Relaxed structures from a DFT study of Se on Ge's site in GeSi (F-43m)

They can include metastable forms and reference structures, such as a clean host or a free molecule. Learned potentials proposed many of the starting structures, and made any amorphous part.

A periodic cell (Ge26SeSi27, charge +2), relaxed in r2SCAN:
54
Lattice="-8.3202 0 8.3202 0 8.3202 8.3202 -8.3202 8.3202 0" pbc="T T T"
Ge -2.789 2.792 0.032
Ge -5.533 5.533 0.05
Ge -2.78 0.027 2.782
Ge -5.536 2.758 2.782
Ge -0.033 2.79 2.788
Ge -8.269 5.53 2.79
Ge -2.776 5.523 2.779
Ge -5.524 8.266 2.797
Si -4.156 4.147 4.162
Si -6.93 6.934 4.195
Si -9.698 9.702 4.177
Ge -5.54 0.028 5.539
Ge -8.285 2.794 5.528
Ge -5.538 5.522 5.545
Ge -0.046 5.534 5.534
Ge -2.796 8.27 5.523
Ge -11.098 11.078 5.544
Ge -11.091 5.562 5.552
Ge -8.316 8.319 5.56
Ge -5.557 11.092 5.556
Si -6.942 4.184 6.944
Si -9.705 6.944 6.936
Si -4.188 6.937 6.934
Si -12.465 9.702 6.943
Si -6.935 9.712 6.937
Si -9.707 12.455 6.932
Se -8.322 0.042 8.316
Ge -5.533 2.79 8.289
Ge -2.786 5.533 8.275
Ge -8.32 5.564 8.32
Ge -11.082 8.319 8.323
Ge -5.558 8.32 8.318
Ge -8.319 11.084 8.321
Si -9.697 4.183 9.697
Si -12.448 6.935 9.71
Si -6.935 6.945 9.704
Si -9.705 9.712 9.704
Si -4.173 9.701 9.699
Si -12.475 12.497 9.726
Si -6.928 12.451 9.712
Si -15.173 9.775 9.788
Si -9.764 15.181 9.772
Ge -5.553 5.56 11.089
Ge -8.324 8.32 11.08
Ge -11.086 11.093 11.082
Si -9.706 6.937 12.45
Si -12.482 9.744 12.479
Si -6.941 9.701 12.463
Si -15.233 12.495 12.487
Si -9.732 12.497 12.473
Si -12.482 15.249 12.48
Si -9.788 9.784 15.167
Si -12.489 12.497 15.232
Si -15.195 15.188 15.198

A periodic cell (Ge26SeSi27), relaxed in r2SCAN:
54
Lattice="-8.3202 0 8.3202 0 8.3202 8.3202 -8.3202 8.3202 0" pbc="T T T"
Ge -2.757 2.752 0.025
Se -8.287 8.271 0.015
Ge -2.824 0.008 2.818
Ge -0.011 2.765 2.766
Ge -5.541 8.283 2.763
Si -4.154 4.159 4.15
Si -6.943 6.924 4.153
Si -9.713 9.71 4.16
Ge -5.489 0.014 5.485
Ge -8.287 2.754 5.549
Ge -5.543 5.539 5.534
Ge -8.32 8.317 5.539
Ge -11.074 11.111 5.547
Ge -5.535 11.072 5.541
Ge -2.754 8.269 5.552
Si -6.926 4.174 6.926
Si -9.706 6.93 6.919
Si -4.163 6.917 6.939
Si -12.46 9.714 6.911
Si -6.929 9.704 6.929
Si -9.69 12.509 6.936
Ge -5.537 2.77 8.289
Ge -8.314 5.551 8.312
Ge -11.085 8.318 8.306
Ge -5.542 8.315 8.318
Ge -8.313 11.095 8.312
Ge -11.105 13.853 8.332
Si -9.697 4.173 9.702
Si -12.468 6.924 9.684
Si -6.921 6.93 9.706
Si -9.696 9.705 9.695
Si -4.17 9.712 9.716
Si -15.202 9.777 9.735
Si -12.479 12.459 9.706
Si -6.938 12.514 9.686
Si -9.862 15.228 9.827
Ge -11.087 5.54 11.084
Ge -8.308 8.317 11.084
Ge -11.086 11.073 11.088
Ge -5.556 11.114 11.072
Ge -13.866 13.843 11.084
Ge -8.34 13.864 11.09
Si -9.683 6.918 12.466
Si -12.465 9.688 12.48
Si -6.913 9.713 12.459
Si -15.242 12.457 12.47
Si -9.699 12.458 12.48
Si -12.476 15.221 12.475
Ge -16.608 13.857 13.848
Ge -11.083 13.84 13.862
Si -15.104 15.224 15.092
Si -9.715 9.73 15.238
Si -12.46 12.453 15.248
Ge -13.847 13.859 16.608

A periodic cell (Ge26SeSi27, charge +1, atomic moments summing to 0.4 μB), relaxed in r2SCAN:
54
Lattice="-8.3202 0 8.3202 0 8.3202 8.3202 -8.3202 8.3202 0" pbc="T T T"
Ge -2.779 2.78 0.03
Ge -5.533 5.537 0.012
Ge -2.804 0.022 2.804
Ge -5.548 2.779 2.772
Ge -0.026 2.782 2.781
Ge -8.308 5.538 2.786
Ge -2.776 5.534 2.776
Ge -5.538 8.28 2.782
Si -4.158 4.156 4.162
Si -6.939 6.931 4.178
Si -9.707 9.708 4.174
Ge -5.518 0.023 5.516
Ge -8.291 2.78 5.541
Ge -11.091 5.548 5.549
Ge -5.543 5.534 5.545
Ge -0.012 5.538 5.533
Ge -2.778 8.277 5.541
Ge -8.319 8.32 5.554
Ge -11.088 11.098 5.55
Ge -5.55 11.088 5.551
Si -6.938 4.181 6.939
Si -9.709 6.941 6.931
Si -4.177 6.931 6.941
Si -12.465 9.709 6.932
Si -6.935 9.712 6.937
Si -9.702 12.485 6.94
Ge -5.538 2.783 8.293
Ge -2.79 5.536 8.309
Ge -8.32 5.561 8.319
Se -16.633 8.322 8.327
Ge -11.087 8.321 8.32
Ge -5.553 8.322 8.321
Ge -8.319 11.092 8.321
Si -9.7 4.181 9.703
Si -12.463 6.932 9.701
Si -6.933 6.942 9.708
Si -9.705 9.713 9.704
Si -4.175 9.71 9.71
Si -12.483 12.482 9.72
Si -6.936 12.485 9.704
Si -15.195 9.779 9.763
Si -9.821 15.204 9.811
Ge -5.553 5.548 11.089
Ge -8.32 8.322 11.086
Ge -11.091 11.088 11.089
Si -9.699 6.931 12.462
Si -12.478 9.72 12.482
Si -6.931 9.71 12.465
Si -15.242 12.481 12.479
Si -9.719 12.481 12.482
Si -12.482 15.243 12.48
Si -15.148 15.206 15.143
Si -9.755 9.764 15.207
Si -12.477 12.481 15.242

A periodic cell (Ge63SeSi64), relaxed in r2SCAN:
128
Lattice="-11.0936 0 11.0936 0 11.0936 11.0936 -11.0936 11.0936 0" pbc="T T T"
Ge -2.775 2.777 0.027
Se -11.089 11.085 0.006
Ge -2.822 0.019 2.821
Ge -5.557 2.776 2.782
Ge -0.02 2.785 2.782
Ge -8.323 5.557 2.77
Ge -2.775 5.553 2.777
Ge -11.102 8.314 2.787
Ge -5.545 8.319 2.771
Ge -8.326 11.073 2.766
Si -4.161 4.164 4.159
Si -6.935 6.939 4.159
Si -9.716 9.706 4.164
Si -12.49 12.487 4.17
Ge -8.312 2.776 5.538
Ge -5.546 5.55 5.547
Ge -8.323 8.32 5.547
Ge -11.098 11.095 5.55
Ge -5.546 11.079 5.547
Ge -8.319 13.86 5.544
Ge -11.092 16.629 5.549
Ge -2.782 2.778 5.554
Si -6.934 4.165 6.933
Si -9.709 6.934 6.932
Si -4.159 6.939 6.934
Si -12.482 9.704 6.935
Si -6.938 9.706 6.938
Si -15.255 12.478 6.931
Si -9.709 12.483 6.934
Si -12.485 15.257 6.937
Ge -8.272 0.019 8.271
Ge -11.068 2.776 8.319
Ge -5.537 2.778 8.312
Ge -8.317 5.553 8.318
Ge -2.772 5.554 8.322
Ge -11.092 8.317 8.322
Ge -5.549 8.318 8.322
Ge -13.867 11.093 8.319
Ge -8.321 11.096 8.322
Ge -2.765 11.068 8.329
Ge -11.097 13.867 8.321
Ge -5.541 13.86 8.321
Ge -8.322 16.638 8.325
Si -9.703 4.175 9.704
Si -12.484 6.931 9.703
Si -6.931 6.932 9.711
Si -15.251 9.705 9.703
Si -9.706 9.707 9.706
Si -4.168 9.703 9.714
Si -18.016 12.488 9.697
Si -12.481 12.482 9.705
Si -6.933 12.483 9.709
Si -15.249 15.257 9.703
Si -9.71 15.254 9.709
Si -12.479 18.041 9.707
Ge -8.311 2.787 11.071
Ge -11.094 5.551 11.094
Ge -19.396 8.31 11.089
Ge -13.865 8.318 11.095
Ge -8.321 8.317 11.093
Ge -2.8 8.304 11.096
Ge -16.636 11.095 11.088
Ge -11.093 11.092 11.094
Ge -5.551 11.093 11.099
Ge -13.865 13.867 11.09
Ge -8.322 13.867 11.096
Ge -16.639 16.63 11.096
Ge -11.094 16.647 11.093
Ge -5.545 16.631 11.096
Si -12.482 4.174 12.485
Si -15.254 6.934 12.478
Si -9.704 6.932 12.484
Si -18.021 9.705 12.472
Si -12.481 9.708 12.481
Si -6.936 9.703 12.484
Si -15.252 12.484 12.478
Si -9.706 12.481 12.482
Si -4.173 12.486 12.491
Si -20.741 12.574 12.535
Si -18.029 15.248 12.482
Si -12.478 15.254 12.478
Si -6.938 15.256 12.484
Si -15.259 18.018 12.484
Si -9.711 18.041 12.477
Si -12.639 20.719 12.619
Ge -11.095 8.317 13.866
Ge -13.865 11.096 13.866
Ge -8.319 11.092 13.868
Ge -16.643 13.86 13.867
Ge -11.09 13.867 13.866
Ge -19.413 16.63 13.867
Ge -13.862 16.638 13.865
Ge -16.637 19.409 13.868
Si -15.249 9.706 15.249
Si -18.032 12.475 15.248
Si -9.702 15.256 15.249
Si -12.475 6.932 15.257
Si -9.704 9.703 15.252
Si -12.479 12.484 15.254
Si -6.931 12.475 15.258
Si -20.798 15.248 15.252
Si -15.25 15.251 15.25
Si -18.026 18.023 15.255
Si -12.481 18.022 15.257
Si -15.262 20.797 15.264
Ge -13.864 8.319 16.638
Ge -11.089 11.094 16.636
Ge -13.867 13.861 16.645
Ge -16.639 16.63 16.642
Ge -11.09 16.631 16.641
Ge -19.413 19.409 16.643
Ge -13.865 19.409 16.638
Ge -16.638 22.17 16.643
Si -12.472 9.704 18.02
Si -15.247 12.474 18.034
Si -9.697 12.485 18.014
Si -12.479 15.245 18.032
Si -18.029 15.251 18.031
Si -20.797 18.019 18.023
Si -15.252 18.024 18.028
Si -18.017 20.796 18.017
Ge -11.088 8.307 19.391
Ge -13.866 16.628 19.415
Ge -16.642 19.409 19.415
Si -20.655 20.72 20.648
Si -12.525 12.549 20.758
Si -15.249 15.245 20.802
Si -18.023 18.021 20.799

A periodic cell (Ge63SeSi64, charge +2), relaxed in r2SCAN:
128
Lattice="-11.0936 0 11.0936 0 11.0936 11.0936 -11.0936 11.0936 0" pbc="T T T"
Ge -2.791 2.79 0.034
Ge -5.548 5.547 0.01
Ge -8.304 8.301 0.036
Ge -2.792 0.035 2.793
Ge -5.552 2.776 2.78
Ge -0.033 2.789 2.793
Ge -8.311 5.536 2.782
Ge -2.779 5.55 2.78
Ge -11.058 8.302 2.788
Ge -5.54 8.31 2.781
Ge -8.307 11.06 2.786
Si -4.16 4.157 4.161
Si -6.93 6.928 4.163
Si -9.704 9.703 4.182
Si -12.477 12.477 4.185
Ge -5.546 0.01 5.547
Ge -8.313 2.776 5.542
Ge -11.084 5.546 5.546
Ge -5.546 5.542 5.548
Ge -0.01 5.546 5.548
Ge -2.779 8.31 5.541
Ge -5.547 11.084 5.547
Ge -2.779 2.777 5.553
Ge -13.863 8.323 5.554
Ge -8.312 8.31 5.554
Ge -11.089 11.09 5.56
Ge -8.322 13.864 5.553
Si -6.932 4.157 6.933
Si -9.708 6.934 6.938
Si -4.161 6.93 6.932
Si -12.478 9.705 6.941
Si -6.934 9.706 6.936
Si -15.249 12.475 6.938
Si -9.704 12.479 6.94
Si -12.477 15.247 6.936
Ge -8.3 0.033 8.301
Ge -11.061 2.787 8.303
Ge -5.541 2.776 8.315
Ge -8.314 5.549 8.315
Ge -2.781 5.536 8.312
Ge -13.865 5.553 8.322
Ge -16.633 8.322 8.323
Ge -11.091 8.321 8.323
Ge -5.553 8.31 8.315
Ge -0.035 8.3 8.304
Ge -13.864 11.094 8.323
Ge -8.321 11.089 8.322
Ge -2.786 11.061 8.307
Ge -11.095 13.862 8.322
Ge -5.552 13.865 8.322
Ge -8.324 16.633 8.324
Si -9.707 4.179 9.708
Si -12.48 6.938 9.706
Si -6.938 6.934 9.71
Si -15.246 9.706 9.708
Si -9.708 9.707 9.709
Si -4.18 9.704 9.705
Si -18.003 12.476 9.71
Si -12.477 12.476 9.709
Si -6.939 12.479 9.705
Si -15.251 15.247 9.709
Si -9.706 15.244 9.707
Si -12.48 17.998 9.706
Ge -8.302 2.788 11.061
Ge -5.545 5.546 11.084
Ge -11.093 5.558 11.093
Ge -13.864 8.321 11.096
Ge -8.322 8.322 11.093
Ge -2.788 8.3 11.058
Ge -16.627 11.091 11.098
Ge -11.093 11.092 11.095
Ge -5.559 11.091 11.091
Ge -13.865 13.863 11.092
Ge -8.321 13.863 11.096
Ge -11.093 16.625 11.095
Se -11.09 22.172 11.093
Si -12.478 4.18 12.479
Si -15.249 6.934 12.478
Si -9.706 6.938 12.48
Si -18.005 9.704 12.483
Si -12.478 9.707 12.478
Si -6.939 9.706 12.48
Si -15.246 12.479 12.483
Si -9.708 12.477 12.479
Si -4.183 12.477 12.478
Si -20.733 12.552 12.548
Si -12.48 15.244 12.481
Si -6.935 15.247 12.479
Si -18.02 15.259 12.493
Si -15.258 18.021 12.494
Si -9.705 17.999 12.482
Si -12.559 20.725 12.558
Ge -8.322 5.552 13.865
Ge -11.095 8.321 13.864
Ge -5.553 8.321 13.865
Ge -13.865 11.089 13.866
Ge -8.323 11.093 13.864
Ge -16.635 13.864 13.865
Ge -11.091 13.863 13.866
Ge -13.863 16.634 13.864
Si -12.477 6.934 15.249
Si -9.707 9.705 15.247
Si -12.482 12.479 15.247
Si -6.937 12.475 15.249
Si -15.25 9.706 15.252
Si -18.023 12.492 15.257
Si -9.708 15.247 15.252
Si -20.786 15.258 15.26
Si -15.254 15.254 15.254
Si -18.024 18.023 15.256
Si -12.493 18.022 15.258
Si -15.259 20.784 15.26
Ge -8.322 8.322 16.634
Ge -11.096 11.091 16.627
Ge -13.865 13.865 16.635
Ge -16.639 16.638 16.641
Si -12.481 9.705 18.005
Si -15.257 12.492 18.023
Si -9.709 12.476 18.004
Si -18.026 15.255 18.026
Si -12.493 15.259 18.021
Si -20.785 18.021 18.022
Si -15.255 18.025 18.025
Si -18.02 20.784 18.02
Si -12.547 12.55 20.735
Si -20.721 20.722 20.721
Si -15.259 15.259 20.787
Si -18.022 18.021 20.786

A periodic cell (Ge63SeSi64), relaxed in r2SCAN:
128
Lattice="-11.0936 0 11.0936 0 11.0936 11.0936 -11.0936 11.0936 0" pbc="T T T"
Ge -2.783 2.783 0.014
Ge -5.546 5.547 0.002
Ge -8.307 8.306 0.017
Ge -2.789 0.011 2.789
Ge -5.548 2.778 2.777
Ge -0.013 2.784 2.785
Ge -8.317 5.542 2.778
Ge -11.078 8.303 2.789
Ge -5.544 8.32 2.776
Ge -8.312 11.078 2.783
Si -4.159 4.164 4.159
Si -6.933 6.934 4.161
Si -9.706 9.704 4.167
Si -12.482 12.481 4.167
Ge -5.547 0.01 5.546
Ge -8.318 2.779 5.544
Ge -2.776 2.778 5.548
Ge -11.094 5.546 5.549
Ge -5.547 5.549 5.547
Ge -0.001 5.546 5.545
Ge -13.866 8.321 5.549
Ge -8.317 8.32 5.55
Ge -2.776 8.32 5.543
Ge -8.321 13.863 5.545
Ge -11.095 11.093 5.55
Si -6.935 4.164 6.934
Si -9.707 6.934 6.932
Si -4.16 6.934 6.933
Si -12.479 9.703 6.938
Si -6.931 9.707 6.932
Si -15.25 12.481 6.936
Si -9.706 12.478 6.934
Si -12.478 15.252 6.933
Ge -8.305 0.016 8.305
Ge -11.079 2.785 8.309
Ge -5.544 2.779 8.317
Ge -2.777 5.542 8.317
Ge -8.319 5.554 8.319
Ge -16.639 8.322 8.322
Ge -11.091 8.319 8.323
Ge -5.549 8.32 8.318
Ge -0.016 8.303 8.307
Ge -13.865 11.094 8.322
Ge -8.318 11.093 8.32
Ge -2.782 11.08 8.313
Ge -11.094 13.867 8.32
Ge -5.543 13.864 8.321
Ge -8.322 16.641 8.323
Si -9.704 4.168 9.705
Si -12.482 6.931 9.704
Si -6.932 6.934 9.707
Si -15.249 9.703 9.708
Si -9.706 9.708 9.705
Si -4.166 9.704 9.706
Si -18.017 12.483 9.705
Si -12.479 12.48 9.707
Si -6.932 12.479 9.706
Si -15.254 15.252 9.708
Si -9.707 15.251 9.708
Si -12.484 18.016 9.704
Se -11.1 0.012 11.097
Ge -8.308 2.785 11.08
Ge -5.55 5.546 11.093
Ge -11.094 5.552 11.094
Ge -13.864 8.319 11.096
Ge -8.323 8.32 11.091
Ge -2.788 8.303 11.08
Ge -16.637 11.093 11.093
Ge -11.093 11.094 11.094
Ge -5.55 11.092 11.095
Ge -13.867 13.867 11.094
Ge -8.319 13.866 11.094
Ge -11.094 16.639 11.094
Si -12.481 4.167 12.482
Si -15.254 6.934 12.479
Si -9.704 6.932 12.482
Si -18.019 9.705 12.482
Si -12.481 9.708 12.481
Si -6.937 9.703 12.479
Si -15.252 12.479 12.481
Si -9.707 12.481 12.479
Si -4.167 12.481 12.482
Si -18.024 15.251 12.481
Si -12.479 15.251 12.481
Si -6.932 15.252 12.479
Si -15.259 18.022 12.483
Si -9.704 18.016 12.484
Si -20.716 12.559 12.559
Si -12.577 20.692 12.58
Ge -13.868 5.554 13.869
Ge -11.096 8.321 13.864
Ge -5.549 8.32 13.867
Ge -13.867 11.093 13.869
Ge -8.323 11.094 13.865
Ge -16.642 13.863 13.867
Ge -11.093 13.866 13.869
Ge -19.414 16.636 13.866
Ge -13.865 16.641 13.866
Si -6.936 12.481 15.25
Si -12.478 6.934 15.254
Si -15.254 9.708 15.254
Si -9.707 9.704 15.251
Si -18.028 12.478 15.253
Si -12.481 12.48 15.255
Si -15.252 15.249 15.253
Si -20.798 15.251 15.255
Si -9.708 15.253 15.254
Si -18.026 18.021 15.254
Si -12.482 18.022 15.258
Si -15.258 20.795 15.259
Ge -8.32 8.321 16.639
Ge -16.64 11.097 16.641
Ge -11.093 11.093 16.638
Ge -13.866 13.864 16.645
Ge -16.639 16.636 16.642
Si -12.481 9.705 18.021
Si -15.252 12.477 18.03
Si -9.705 12.483 18.018
Si -18.028 15.25 18.028
Si -12.478 15.252 18.026
Si -20.796 18.023 18.024
Si -15.252 18.023 18.029
Si -18.022 20.796 18.023
Ge -13.866 16.633 19.415
Si -12.554 12.557 20.72
Si -20.699 20.696 20.699
Si -15.254 15.25 20.802
Si -18.024 18.025 20.797

A periodic cell (Ge63SeSi64, charge +1, atomic moments summing to 0.4 μB), relaxed in r2SCAN:
128
Lattice="-11.0936 0 11.0936 0 11.0936 11.0936 -11.0936 11.0936 0" pbc="T T T"
Ge -2.785 2.782 0.027
Ge -5.542 5.542 0.004
Ge -8.299 8.301 0.019
Ge -2.795 0.018 2.796
Ge -5.555 2.782 2.777
Ge -0.025 2.784 2.786
Ge -8.319 5.548 2.776
Ge -2.78 5.553 2.78
Ge -11.074 8.3 2.797
Ge -5.542 8.317 2.778
Ge -8.31 11.069 2.784
Si -4.162 4.161 4.162
Si -6.934 6.935 4.16
Si -9.707 9.705 4.175
Si -12.484 12.48 4.177
Ge -5.547 0.003 5.547
Ge -8.317 2.782 5.539
Ge -5.548 5.55 5.547
Ge -0.004 5.543 5.543
Ge -2.779 8.317 5.542
Ge -5.545 11.091 5.548
Ge -8.322 13.861 5.55
Ge -2.777 2.781 5.554
Ge -11.091 5.542 5.552
Ge -13.864 8.319 5.552
Ge -8.317 8.317 5.552
Ge -11.095 11.092 5.555
Si -6.932 4.161 6.932
Si -9.709 6.934 6.934
Si -4.161 6.934 6.934
Si -12.481 9.706 6.938
Si -6.934 9.708 6.933
Si -15.252 12.478 6.936
Si -9.708 12.478 6.938
Si -12.477 15.254 6.938
Ge -8.298 0.02 8.298
Ge -11.067 2.784 8.308
Ge -5.54 2.781 8.316
Ge -13.861 5.546 8.326
Ge -2.776 5.547 8.319
Ge -8.315 5.553 8.314
Ge -16.636 8.319 8.323
Ge -11.092 8.32 8.321
Ge -5.553 8.317 8.315
Ge -0.02 8.302 8.3
Ge -13.865 11.096 8.323
Ge -8.321 11.09 8.321
Ge -2.783 11.067 8.311
Ge -11.095 13.865 8.323
Ge -5.549 13.861 8.324
Ge -8.319 16.633 8.32
Si -9.703 4.175 9.703
Si -12.478 6.937 9.709
Si -6.934 6.934 9.708
Si -15.249 9.706 9.706
Si -9.707 9.706 9.707
Si -4.176 9.704 9.707
Si -18.01 12.481 9.703
Si -12.478 12.478 9.71
Si -6.939 12.478 9.708
Si -15.249 15.254 9.71
Si -9.707 15.25 9.707
Si -12.478 18.017 9.71
Se -11.096 0.011 11.094
Ge -8.307 2.785 11.069
Ge -11.094 5.549 11.094
Ge -5.551 5.543 11.09
Ge -13.867 8.321 11.095
Ge -8.321 8.32 11.092
Ge -2.796 8.301 11.075
Ge -16.633 11.092 11.093
Ge -11.093 11.09 11.094
Ge -5.555 11.093 11.095
Ge -13.865 13.865 11.093
Ge -8.323 13.866 11.095
Ge -11.094 16.634 11.094
Si -12.484 4.174 12.484
Si -15.253 6.934 12.479
Si -9.709 6.937 12.478
Si -18.012 9.705 12.48
Si -12.48 9.706 12.48
Si -6.938 9.706 12.481
Si -15.249 12.479 12.479
Si -9.709 12.478 12.478
Si -4.177 12.48 12.486
Si -20.728 12.555 12.55
Si -18.025 15.251 12.487
Si -12.48 15.251 12.481
Si -6.939 15.255 12.477
Si -15.261 18.016 12.489
Si -9.709 18.017 12.478
Si -12.581 20.702 12.582
Ge -8.325 5.546 13.862
Ge -11.096 8.321 13.866
Ge -5.552 8.319 13.865
Ge -13.867 11.091 13.866
Ge -8.322 11.096 13.865
Ge -16.638 13.861 13.866
Ge -11.093 13.866 13.865
Ge -13.868 16.634 13.868
Si -9.707 9.706 15.249
Si -12.479 12.478 15.249
Si -9.711 15.255 15.249
Si -12.479 6.935 15.253
Si -15.253 9.709 15.253
Si -18.025 12.484 15.256
Si -6.936 12.479 15.252
Si -15.255 15.248 15.257
Si -20.793 15.251 15.255
Si -18.029 18.022 15.252
Si -12.489 18.015 15.261
Si -15.26 20.789 15.261
Ge -8.323 8.32 16.636
Ge -11.093 11.093 16.633
Ge -13.864 13.861 16.639
Ge -16.64 16.639 16.64
Si -12.48 9.704 18.012
Si -15.253 12.485 18.028
Si -9.702 12.48 18.009
Si -18.023 15.249 18.025
Si -12.487 15.25 18.027
Si -20.792 18.017 18.021
Si -15.252 18.021 18.029
Si -18.02 20.789 18.02
Si -12.547 12.553 20.731
Si -20.7 20.706 20.701
Si -15.253 15.249 20.793
Si -18.02 18.016 20.792

A periodic cell (Ge26SeSi27), relaxed in r2SCAN:
54
Lattice="-8.3202 0 8.3202 0 8.3202 8.3202 -8.3202 8.3202 0" pbc="T T T"
Ge -5.541 5.54 0.025
Ge -2.797 2.797 0.06
Ge -5.514 2.762 2.792
Ge -0.004 2.765 2.763
Ge -8.28 5.539 2.766
Ge -11.061 8.315 2.775
Ge -5.536 8.288 2.771
Si -4.13 4.164 4.17
Si -6.912 6.923 4.161
Si -9.679 9.696 4.173
Ge -8.248 2.795 5.509
Ge -2.774 8.291 5.53
Ge -11.066 5.521 5.557
Ge -5.514 5.546 5.558
Ge -13.848 8.315 5.56
Ge -8.29 8.305 5.556
Ge -11.07 11.083 5.553
Ge -5.521 11.075 5.556
Si -6.916 4.171 6.923
Si -9.692 6.934 6.931
Si -4.142 6.947 6.934
Si -12.452 9.696 6.944
Si -6.913 9.707 6.94
Si -9.681 12.473 6.943
Ge -5.541 2.764 8.301
Ge -8.3 5.545 8.32
Ge -11.069 8.305 8.333
Ge -5.526 8.318 8.334
Ge -8.29 11.087 8.331
Ge -11.073 13.871 8.306
Si -9.699 4.174 9.706
Si -12.465 6.925 9.712
Si -6.91 6.927 9.714
Si -15.224 9.691 9.721
Si -9.683 9.707 9.707
Si -4.143 9.705 9.731
Si -12.449 12.472 9.721
Si -6.906 12.482 9.72
Si -9.667 15.229 9.729
Ge -11.065 5.55 11.106
Ge -8.289 8.319 11.096
Ge -11.067 11.072 11.102
Ge -13.843 13.855 11.102
Si -9.689 6.949 12.481
Si -12.475 9.695 12.469
Si -6.895 9.705 12.483
Si -15.226 12.472 12.496
Si -9.687 12.477 12.479
Si -12.449 15.238 12.493
Ge -8.318 5.553 13.871
Si -10.413 10.47 14.536
Si -12.466 12.479 15.258
Si -15.213 15.229 15.276
Se -8.39 8.405 16.552

A periodic cell (Ge26SeSi27), relaxed in r2SCAN:
54
Lattice="-8.3202 0 8.3202 0 8.3202 8.3202 -8.3202 8.3202 0" pbc="T T T"
Ge -2.781 2.776 0.032
Ge -5.54 5.545 0.025
Ge -2.802 0.082 2.816
Ge -8.279 5.502 2.811
Ge -2.78 5.527 2.798
Ge -5.551 8.281 2.803
Ge -8.328 11.103 2.796
Si -4.168 4.147 4.183
Si -6.944 6.915 4.187
Si -9.702 9.727 4.188
Ge -5.559 5.523 5.571
Ge -13.858 8.307 5.554
Ge -8.329 8.31 5.562
Ge -2.788 8.277 5.572
Ge -11.09 11.091 5.572
Ge -5.553 11.084 5.57
Ge -8.325 13.867 5.557
Si -9.716 6.927 6.946
Si -12.478 9.693 6.943
Si -9.698 12.481 6.94
Si -6.944 4.146 6.954
Si -4.179 6.913 6.961
Si -6.938 9.698 6.952
Ge -8.319 5.547 8.331
Ge -2.804 5.495 8.292
Ge -11.089 8.314 8.335
Ge -5.553 8.308 8.345
Ge -13.869 11.063 8.322
Ge -8.32 11.089 8.336
Se -8.361 16.604 8.386
Si -9.705 4.169 9.721
Si -12.468 6.93 9.726
Si -6.935 6.925 9.732
Si -15.229 9.733 9.739
Si -9.708 9.704 9.722
Si -4.179 9.722 9.72
Si -12.491 12.462 9.713
Si -6.925 12.482 9.715
Si -10.309 14.698 10.314
Ge -8.32 8.316 11.104
Ge -11.094 11.085 11.1
Ge -5.559 11.089 11.109
Ge -13.845 13.863 11.098
Si -9.709 6.931 12.486
Si -12.48 9.717 12.496
Si -6.93 9.694 12.496
Si -15.228 12.496 12.499
Si -9.708 12.467 12.494
Si -12.453 15.251 12.465
Ge -8.318 11.069 13.877
Ge -11.087 13.863 13.86
Si -12.482 12.496 15.246
Si -15.211 15.268 15.227
Si -9.725 9.725 15.251

A periodic cell (Ge26SeSi27, charge +2), relaxed in HSE06:
54
Lattice="-8.3202 0 8.3202 0 8.3202 8.3202 -8.3202 8.3202 0" pbc="T T T"
Ge -2.789 2.792 0.032
Ge -5.533 5.533 0.05
Ge -2.78 0.027 2.782
Ge -5.536 2.758 2.782
Ge -0.033 2.79 2.788
Ge -8.269 5.53 2.79
Ge -2.776 5.523 2.779
Ge -5.524 8.266 2.797
Si -4.156 4.147 4.162
Si -6.93 6.934 4.195
Si -9.698 9.702 4.177
Ge -5.54 0.028 5.539
Ge -8.285 2.794 5.528
Ge -5.538 5.522 5.545
Ge -0.046 5.534 5.534
Ge -2.796 8.27 5.523
Ge -11.098 11.078 5.544
Ge -11.091 5.562 5.552
Ge -8.316 8.319 5.56
Ge -5.557 11.092 5.556
Si -6.942 4.184 6.944
Si -9.705 6.944 6.936
Si -4.188 6.937 6.934
Si -12.465 9.702 6.943
Si -6.935 9.712 6.937
Si -9.707 12.455 6.932
Se -8.322 0.042 8.316
Ge -5.533 2.79 8.289
Ge -2.786 5.533 8.275
Ge -8.32 5.564 8.32
Ge -11.082 8.319 8.323
Ge -5.558 8.32 8.318
Ge -8.319 11.084 8.321
Si -9.697 4.183 9.697
Si -12.448 6.935 9.71
Si -6.935 6.945 9.704
Si -9.705 9.712 9.704
Si -4.173 9.701 9.699
Si -12.475 12.497 9.726
Si -6.928 12.451 9.712
Si -15.173 9.775 9.788
Si -9.764 15.181 9.772
Ge -5.553 5.56 11.089
Ge -8.324 8.32 11.08
Ge -11.086 11.093 11.082
Si -9.706 6.937 12.45
Si -12.482 9.744 12.479
Si -6.941 9.701 12.463
Si -15.233 12.495 12.487
Si -9.732 12.497 12.473
Si -12.482 15.249 12.48
Si -9.788 9.784 15.167
Si -12.489 12.497 15.232
Si -15.195 15.188 15.198

A periodic cell (Ge26SeSi27, charge +1, net moment 1 μB), relaxed in HSE06:
54
Lattice="-8.3202 0 8.3202 0 8.3202 8.3202 -8.3202 8.3202 0" pbc="T T T"
Ge -2.779 2.78 0.03
Ge -5.533 5.537 0.012
Ge -2.804 0.022 2.804
Ge -5.548 2.779 2.772
Ge -0.026 2.782 2.781
Ge -8.308 5.538 2.786
Ge -2.776 5.534 2.776
Ge -5.538 8.28 2.782
Si -4.158 4.156 4.162
Si -6.939 6.931 4.178
Si -9.707 9.708 4.174
Ge -5.518 0.023 5.516
Ge -8.291 2.78 5.541
Ge -11.091 5.548 5.549
Ge -5.543 5.534 5.545
Ge -0.012 5.538 5.533
Ge -2.778 8.277 5.541
Ge -8.319 8.32 5.554
Ge -11.088 11.098 5.55
Ge -5.55 11.088 5.551
Si -6.938 4.181 6.939
Si -9.709 6.941 6.931
Si -4.177 6.931 6.941
Si -12.465 9.709 6.932
Si -6.935 9.712 6.937
Si -9.702 12.485 6.94
Ge -5.538 2.783 8.293
Ge -2.79 5.536 8.309
Ge -8.32 5.561 8.319
Se -16.633 8.322 8.327
Ge -11.087 8.321 8.32
Ge -5.553 8.322 8.321
Ge -8.319 11.092 8.321
Si -9.7 4.181 9.703
Si -12.463 6.932 9.701
Si -6.933 6.942 9.708
Si -9.705 9.713 9.704
Si -4.175 9.71 9.71
Si -12.483 12.482 9.72
Si -6.936 12.485 9.704
Si -15.195 9.779 9.763
Si -9.821 15.204 9.811
Ge -5.553 5.548 11.089
Ge -8.32 8.322 11.086
Ge -11.091 11.088 11.089
Si -9.699 6.931 12.462
Si -12.478 9.72 12.482
Si -6.931 9.71 12.465
Si -15.242 12.481 12.479
Si -9.719 12.481 12.482
Si -12.482 15.243 12.48
Si -15.148 15.206 15.143
Si -9.755 9.764 15.207
Si -12.477 12.481 15.242
